Relaxed structures: Li2AuBi

Hydrostatic pressure was applied to Li2AuBi. The atoms and the lattice relaxed at each pressure.

Li2AuBi (F-43m), at 2.5 GPa, relaxed in PBEsol (VASP):
{"group": "F-43m", "cell": {"a": 6.599}, "sites": [["Au", "4c", 0.25, 0.25, 0.25], ["Bi", "4a", 0, 0, 0], ["Li", "4b", 0, 0, 0.5], ["Li", "4d", 0.25, 0.25, 0.75]]}

Li2AuBi (F-43m), at 5 GPa, relaxed in PBEsol (VASP):
{"group": "F-43m", "cell": {"a": 6.525}, "sites": [["Au", "4c", 0.25, 0.25, 0.25], ["Bi", "4a", 0, 0, 0], ["Li", "4b", 0, 0, 0.5], ["Li", "4d", 0.25, 0.25, 0.75]]}

Li2AuBi (F-43m), at 7.5 GPa, relaxed in PBEsol (VASP):
{"group": "F-43m", "cell": {"a": 6.461}, "sites": [["Au", "4c", 0.25, 0.25, 0.25], ["Bi", "4a", 0, 0, 0], ["Li", "4b", 0, 0, 0.5], ["Li", "4d", 0.25, 0.25, 0.75]]}
